Relaxed structures: C16H22Br6F2N2Sn

In C16H22Br6F2N2Sn, every N atom was replaced by P, As or Sb. Each began in the structure of C16H22Br6F2N2Sn, and the atoms and the lattice relaxed within its symmetry.

C16H22Br6F2N2Sn (P-1), relaxed in rVV10 (our DFT code):
{"group": "P-1", "cell": {"a": 7.239, "b": 8.117, "c": 11.038, "alpha": 91.83, "beta": 95.2, "gamma": 110.93}, "sites": [["Br", "2i", 0.12, 0.2822, 0.3617], ["Br", "2i", 0.2414, 0.8595, 0.4064], ["Br", "2i", 0.2854, 0.1711, 0.6786], ["C", "2i", 0.0738, 0.7681, 0.0224], ["C", "2i", 0.1153, 0.662, 0.1091], ["C", "2i", 0.1952, 0.8364, 0.9318], ["C", "2i", 0.2866, 0.6216, 0.1032], ["C", "2i", 0.342, 0.603, 0.6718], ["C", "2i", 0.3656, 0.7928, 0.9256], ["C", "2i", 0.4107, 0.6856, 0.0117], ["C", "2i", 0.4997, 0.1355, 0.1719], ["F", "2i", 0.0954, 0.193, 0.974], ["H", "2i", 0.0175, 0.6144, 0.1797], ["H", "2i", 0.1571, 0.9224, 0.8682], ["H", "2i", 0.2529, 0.5306, 0.7411], ["H", "2i", 0.2566, 0.5668, 0.5818], ["H", "2i", 0.2666, 0.8262, 0.6897], ["H", "2i", 0.3223, 0.5394, 0.1707], ["H", "2i", 0.368, 0.1728, 0.1627], ["H", "2i", 0.4507, 0.9909, 0.1709], ["H", "2i", 0.4547, 0.3445, 0.9913], ["H", "2i", 0.4795, 0.576, 0.6717], ["H", "2i", 0.4862, 0.8702, 0.639], ["N", "2i", 0.3952, 0.7969, 0.7011], ["Sn", "1b", 0, 0, 0.5]]}

C16H22Br6F2N2Sn (P-1), relaxed in vdW-DF2 (VASP):
{"group": "P-1", "cell": {"a": 7.362, "b": 8.281, "c": 11.243, "alpha": 91.97, "beta": 94.85, "gamma": 110.52}, "sites": [["Br", "2i", 0.1225, 0.2824, 0.3619], ["Br", "2i", 0.2432, 0.8597, 0.4067], ["Br", "2i", 0.2817, 0.1698, 0.6799], ["C", "2i", 0.077, 0.7684, 0.0219], ["C", "2i", 0.1174, 0.6639, 0.1066], ["C", "2i", 0.1957, 0.8358, 0.9326], ["C", "2i", 0.2858, 0.6236, 0.0999], ["C", "2i", 0.3409, 0.6026, 0.6746], ["C", "2i", 0.3633, 0.7921, 0.9255], ["C", "2i", 0.4076, 0.6862, 0.0096], ["C", "2i", 0.4967, 0.8622, 0.8294], ["F", "2i", 0.0927, 0.1929, 0.9739], ["H", "2i", 0.0218, 0.6176, 0.1757], ["H", "2i", 0.1579, 0.9198, 0.8712], ["H", "2i", 0.2495, 0.5337, 0.741], ["H", "2i", 0.2619, 0.5695, 0.5856], ["H", "2i", 0.2699, 0.8248, 0.6912], ["H", "2i", 0.321, 0.5432, 0.1654], ["H", "2i", 0.3743, 0.1743, 0.1616], ["H", "2i", 0.4572, 0.9975, 0.1708], ["H", "2i", 0.4609, 0.3438, 0.9939], ["H", "2i", 0.4748, 0.5747, 0.677], ["H", "2i", 0.4848, 0.8639, 0.6426], ["N", "2i", 0.3945, 0.7947, 0.7031], ["Sn", "1b", 0, 0, 0.5]]}

C16H22Br6F2N2Sn (P-1), relaxed in HSE06+D3(BJ) (our DFT code):
{"group": "P-1", "cell": {"a": 7.256, "b": 8.112, "c": 11.0, "alpha": 91.46, "beta": 95.09, "gamma": 110.99}, "sites": [["Br", "2i", 0.1158, 0.2756, 0.3651], ["Br", "2i", 0.2395, 0.8672, 0.409], ["Br", "2i", 0.2759, 0.1671, 0.674], ["C", "2i", 0.0762, 0.7682, 0.021], ["C", "2i", 0.12, 0.6651, 0.1086], ["C", "2i", 0.1956, 0.8347, 0.9297], ["C", "2i", 0.2898, 0.6261, 0.1027], ["C", "2i", 0.3435, 0.6078, 0.6721], ["C", "2i", 0.3647, 0.7927, 0.9237], ["C", "2i", 0.4113, 0.6884, 0.0106], ["C", "2i", 0.4974, 0.8641, 0.8258], ["F", "2i", 0.0887, 0.1945, 0.9752], ["H", "2i", 0.0244, 0.6189, 0.18], ["H", "2i", 0.1565, 0.9185, 0.8653], ["H", "2i", 0.2572, 0.5344, 0.7418], ["H", "2i", 0.2572, 0.5715, 0.5832], ["H", "2i", 0.2677, 0.8274, 0.6894], ["H", "2i", 0.3269, 0.5463, 0.1711], ["H", "2i", 0.372, 0.1728, 0.1647], ["H", "2i", 0.4532, 0.9921, 0.1726], ["H", "2i", 0.455, 0.3409, 0.9925], ["H", "2i", 0.4799, 0.5817, 0.6704], ["H", "2i", 0.4843, 0.8716, 0.6391], ["N", "2i", 0.3947, 0.7985, 0.7009], ["Sn", "1b", 0, 0, 0.5]]}

C16H22Br6F2N2Sn (P-1), relaxed in rev-vdW-DF2 (CP2K):
{"group": "P-1", "cell": {"a": 7.317, "b": 8.2, "c": 11.076, "alpha": 92.25, "beta": 95.03, "gamma": 111.03}, "sites": [["Br", "2i", 0.1143, 0.2777, 0.3611], ["Br", "2i", 0.2418, 0.8626, 0.4065], ["Br", "2i", 0.2846, 0.1731, 0.6767], ["C", "2i", 0.0807, 0.7677, 0.0233], ["C", "2i", 0.1231, 0.6609, 0.1073], ["C", "2i", 0.1993, 0.8383, 0.9328], ["C", "2i", 0.293, 0.6224, 0.0987], ["C", "2i", 0.3436, 0.608, 0.6712], ["C", "2i", 0.3681, 0.7962, 0.924], ["C", "2i", 0.4146, 0.6886, 0.0073], ["C", "2i", 0.499, 0.8695, 0.8261], ["F", "2i", 0.0874, 0.1947, 0.9702], ["H", "2i", 0.0267, 0.6116, 0.178], ["H", "2i", 0.1601, 0.9249, 0.8714], ["H", "2i", 0.255, 0.5693, 0.5822], ["H", "2i", 0.2592, 0.5361, 0.7421], ["H", "2i", 0.2629, 0.826, 0.69], ["H", "2i", 0.33, 0.5397, 0.1643], ["H", "2i", 0.3678, 0.1642, 0.1661], ["H", "2i", 0.4513, 0.3401, 0.9978], ["H", "2i", 0.4559, 0.9868, 0.1725], ["H", "2i", 0.4812, 0.8732, 0.6371], ["H", "2i", 0.4815, 0.5841, 0.6686], ["N", "2i", 0.393, 0.8, 0.7002], ["Sn", "1b", 0, 0, 0.5]]}

C16H22Br6F2P2Sn (P-1), relaxed in vdW-DF2 (VASP):
{"group": "P-1", "cell": {"a": 7.885, "b": 8.943, "c": 10.963, "alpha": 89.13, "beta": 84.82, "gamma": 64.36}, "sites": [["Br", "2i", 0.1356, 0.7485, 0.6661], ["Br", "2i", 0.1467, 0.178, 0.6149], ["Br", "2i", 0.3307, 0.8478, 0.3531], ["C", "2i", 0.1238, 0.265, 0.9637], ["C", "2i", 0.1619, 0.3726, 0.8851], ["C", "2i", 0.2354, 0.1833, 0.0566], ["C", "2i", 0.3224, 0.3971, 0.9002], ["C", "2i", 0.3364, 0.4462, 0.3378], ["C", "2i", 0.3951, 0.2112, 0.0722], ["C", "2i", 0.4386, 0.3173, 0.993], ["C", "2i", 0.4832, 0.8695, 0.824], ["F", "2i", 0.0355, 0.7611, 0.0506], ["H", "2i", 0.07, 0.4346, 0.8147], ["H", "2i", 0.1979, 0.1013, 0.1152], ["H", "2i", 0.223, 0.214, 0.336], ["H", "2i", 0.2429, 0.4972, 0.4216], ["H", "2i", 0.2637, 0.512, 0.2595], ["H", "2i", 0.3492, 0.8597, 0.8345], ["H", "2i", 0.3556, 0.4794, 0.8395], ["H", "2i", 0.436, 0.6643, 0.9972], ["H", "2i", 0.4518, 0.0008, 0.8161], ["H", "2i", 0.4651, 0.4619, 0.3431], ["H", "2i", 0.4981, 0.1428, 0.42], ["P", "2i", 0.393, 0.2278, 0.3244], ["Sn", "1b", 0, 0, 0.5]]}

C16H22Br6F2As2Sn (P-1), relaxed in vdW-DF2 (VASP):
{"group": "P-1", "cell": {"a": 7.885, "b": 9.185, "c": 10.865, "alpha": 88.88, "beta": 84.85, "gamma": 64.76}, "sites": [["As", "2i", 0.3914, 0.2447, 0.3282], ["Br", "2i", 0.1406, 0.7447, 0.6598], ["Br", "2i", 0.148, 0.1646, 0.6239], ["Br", "2i", 0.3259, 0.8651, 0.347], ["C", "2i", 0.1176, 0.27, 0.9616], ["C", "2i", 0.1521, 0.3774, 0.8824], ["C", "2i", 0.2342, 0.1874, 0.0521], ["C", "2i", 0.3136, 0.4011, 0.8948], ["C", "2i", 0.3372, 0.4747, 0.3311], ["C", "2i", 0.3954, 0.2142, 0.065], ["C", "2i", 0.4345, 0.3207, 0.9853], ["C", "2i", 0.4792, 0.8661, 0.8338], ["F", "2i", 0.0435, 0.7543, 0.0494], ["H", "2i", 0.0563, 0.4399, 0.8138], ["H", "2i", 0.1993, 0.106, 0.1116], ["H", "2i", 0.2021, 0.2385, 0.3401], ["H", "2i", 0.2298, 0.5318, 0.4072], ["H", "2i", 0.2842, 0.5269, 0.2437], ["H", "2i", 0.3435, 0.4836, 0.8339], ["H", "2i", 0.3444, 0.8586, 0.8453], ["H", "2i", 0.4395, 0.6612, 0.0067], ["H", "2i", 0.456, 0.9907, 0.8196], ["H", "2i", 0.4657, 0.4857, 0.3457], ["H", "2i", 0.4958, 0.163, 0.4385], ["Sn", "1b", 0, 0, 0.5]]}

C16H22Br6F2As2Sn (P-1), relaxed in r2SCAN+D3(BJ) (our DFT code):
{"group": "P-1", "cell": {"a": 7.766, "b": 8.871, "c": 10.726, "alpha": 89.22, "beta": 85.93, "gamma": 64.56}, "sites": [["As", "2i", 0.3903, 0.2308, 0.3284], ["Br", "2i", 0.138, 0.7552, 0.6618], ["Br", "2i", 0.1429, 0.1704, 0.6174], ["Br", "2i", 0.3188, 0.8601, 0.3559], ["C", "2i", 0.1154, 0.2729, 0.9583], ["C", "2i", 0.1583, 0.379, 0.8796], ["C", "2i", 0.23, 0.186, 0.0518], ["C", "2i", 0.3248, 0.3963, 0.8952], ["C", "2i", 0.342, 0.4609, 0.331], ["C", "2i", 0.3964, 0.2061, 0.0675], ["C", "2i", 0.4435, 0.3109, 0.9884], ["C", "2i", 0.481, 0.8804, 0.8286], ["F", "2i", 0.0453, 0.7457, 0.0561], ["H", "2i", 0.0639, 0.4456, 0.8082], ["H", "2i", 0.1897, 0.105, 0.1114], ["H", "2i", 0.2004, 0.2262, 0.3374], ["H", "2i", 0.2331, 0.5239, 0.406], ["H", "2i", 0.2899, 0.5159, 0.2421], ["H", "2i", 0.342, 0.8775, 0.8368], ["H", "2i", 0.3612, 0.4778, 0.834], ["H", "2i", 0.426, 0.6756, 0.0009], ["H", "2i", 0.4613, 0.009, 0.8174], ["H", "2i", 0.4731, 0.4702, 0.348], ["H", "2i", 0.4977, 0.1459, 0.4379], ["Sn", "1b", 0, 0, 0.5]]}

C16H22Br6F2As2Sn (P-1), relaxed in HSE06+D3(BJ) (our DFT code):
{"group": "P-1", "cell": {"a": 7.692, "b": 8.859, "c": 10.753, "alpha": 88.64, "beta": 85.24, "gamma": 64.73}, "sites": [["As", "2i", 0.3905, 0.2347, 0.33], ["Br", "2i", 0.1374, 0.7528, 0.6587], ["Br", "2i", 0.1429, 0.168, 0.6168], ["Br", "2i", 0.3207, 0.8639, 0.3564], ["C", "2i", 0.1164, 0.2649, 0.9626], ["C", "2i", 0.1562, 0.3717, 0.8817], ["C", "2i", 0.2329, 0.1831, 0.0561], ["C", "2i", 0.3205, 0.3948, 0.8951], ["C", "2i", 0.3409, 0.4647, 0.3339], ["C", "2i", 0.3969, 0.209, 0.0697], ["C", "2i", 0.4406, 0.3145, 0.9883], ["C", "2i", 0.4784, 0.8728, 0.8268], ["F", "2i", 0.0411, 0.7597, 0.0498], ["H", "2i", 0.0609, 0.4344, 0.81], ["H", "2i", 0.1952, 0.101, 0.1176], ["H", "2i", 0.1992, 0.2286, 0.3396], ["H", "2i", 0.2295, 0.5263, 0.4085], ["H", "2i", 0.2905, 0.5208, 0.2451], ["H", "2i", 0.3409, 0.8644, 0.8366], ["H", "2i", 0.3542, 0.4772, 0.8319], ["H", "2i", 0.4301, 0.6678, 0.003], ["H", "2i", 0.4518, 0.0031, 0.8151], ["H", "2i", 0.4724, 0.4745, 0.3516], ["H", "2i", 0.4995, 0.1481, 0.4382], ["Sn", "1b", 0, 0, 0.5]]}

C16H22Br6F2Sb2Sn (P-1), relaxed in vdW-DF2 (VASP):
{"group": "P-1", "cell": {"a": 7.991, "b": 9.418, "c": 10.734, "alpha": 87.54, "beta": 85.73, "gamma": 65.96}, "sites": [["Br", "2i", 0.0976, 0.7363, 0.3556], ["Br", "2i", 0.1979, 0.1072, 0.3316], ["Br", "2i", 0.3011, 0.8552, 0.6309], ["C", "2i", 0.1575, 0.5088, 0.6865], ["C", "2i", 0.2539, 0.3217, 0.0255], ["C", "2i", 0.2968, 0.4033, 0.115], ["C", "2i", 0.3452, 0.1369, 0.845], ["C", "2i", 0.3862, 0.7194, 0.9548], ["C", "2i", 0.3931, 0.2182, 0.9448], ["C", "2i", 0.4228, 0.8031, 0.0444], ["C", "2i", 0.4784, 0.384, 0.1256], ["F", "2i", 0.2049, 0.7382, 0.9464], ["H", "2i", 0.0266, 0.5245, 0.6523], ["H", "2i", 0.1127, 0.3366, 0.0188], ["H", "2i", 0.1434, 0.5381, 0.7851], ["H", "2i", 0.1895, 0.4833, 0.1766], ["H", "2i", 0.2083, 0.138, 0.8589], ["H", "2i", 0.2177, 0.5782, 0.6318], ["H", "2i", 0.3116, 0.8812, 0.1051], ["H", "2i", 0.3273, 0.1919, 0.5288], ["H", "2i", 0.4443, 0.7236, 0.3401], ["H", "2i", 0.4468, 0.0199, 0.8253], ["H", "2i", 0.4865, 0.5527, 0.8064], ["Sb", "2i", 0.3464, 0.2665, 0.6666], ["Sn", "1b", 0, 0, 0.5]]}

C16H22Br6F2Sb2Sn (P-1), relaxed in r2SCAN+D3(BJ) (our DFT code):
{"group": "P-1", "cell": {"a": 7.804, "b": 9.15, "c": 10.68, "alpha": 87.74, "beta": 86.31, "gamma": 64.9}, "sites": [["Br", "2i", 0.092, 0.7446, 0.356], ["Br", "2i", 0.1924, 0.1091, 0.341], ["Br", "2i", 0.3021, 0.8468, 0.6252], ["C", "2i", 0.1615, 0.4964, 0.6845], ["C", "2i", 0.2534, 0.316, 0.0207], ["C", "2i", 0.295, 0.4001, 0.1108], ["C", "2i", 0.3525, 0.1261, 0.8396], ["C", "2i", 0.3796, 0.7249, 0.9573], ["C", "2i", 0.3975, 0.2106, 0.9405], ["C", "2i", 0.4156, 0.8103, 0.0479], ["C", "2i", 0.4794, 0.381, 0.1225], ["F", "2i", 0.2, 0.7446, 0.9471], ["H", "2i", 0.0278, 0.5127, 0.6483], ["H", "2i", 0.1091, 0.3308, 0.0131], ["H", "2i", 0.1432, 0.528, 0.7832], ["H", "2i", 0.183, 0.4823, 0.1725], ["H", "2i", 0.2124, 0.1276, 0.8522], ["H", "2i", 0.2189, 0.5709, 0.6315], ["H", "2i", 0.3003, 0.8908, 0.1088], ["H", "2i", 0.3348, 0.1726, 0.5336], ["H", "2i", 0.4317, 0.7373, 0.3376], ["H", "2i", 0.4584, 0.0032, 0.8243], ["H", "2i", 0.4862, 0.5536, 0.8085], ["Sb", "2i", 0.358, 0.2525, 0.6668], ["Sn", "1b", 0, 0, 0.5]]}

C16H22Br6F2Sb2Sn (P-1), relaxed in HSE06+D3(BJ) (our DFT code):
{"group": "P-1", "cell": {"a": 7.727, "b": 9.121, "c": 10.666, "alpha": 87.83, "beta": 85.54, "gamma": 65.31}, "sites": [["Br", "2i", 0.0924, 0.7465, 0.3544], ["Br", "2i", 0.1961, 0.1095, 0.3425], ["Br", "2i", 0.3003, 0.8469, 0.6231], ["C", "2i", 0.1632, 0.4964, 0.68], ["C", "2i", 0.254, 0.3189, 0.0224], ["C", "2i", 0.301, 0.3988, 0.1127], ["C", "2i", 0.3449, 0.1319, 0.8391], ["C", "2i", 0.3727, 0.731, 0.96], ["C", "2i", 0.3955, 0.213, 0.9398], ["C", "2i", 0.4147, 0.8126, 0.0507], ["C", "2i", 0.4885, 0.3753, 0.1221], ["F", "2i", 0.1908, 0.7551, 0.952], ["H", "2i", 0.0289, 0.5116, 0.6446], ["H", "2i", 0.1071, 0.337, 0.0165], ["H", "2i", 0.1428, 0.532, 0.778], ["H", "2i", 0.191, 0.4815, 0.1766], ["H", "2i", 0.2012, 0.1379, 0.8533], ["H", "2i", 0.2232, 0.5687, 0.6249], ["H", "2i", 0.301, 0.8942, 0.1134], ["H", "2i", 0.3356, 0.1691, 0.5349], ["H", "2i", 0.4288, 0.7387, 0.3393], ["H", "2i", 0.4462, 0.0073, 0.8237], ["H", "2i", 0.473, 0.5624, 0.8086], ["Sb", "2i", 0.3581, 0.2531, 0.666], ["Sn", "1b", 0, 0, 0.5]]}
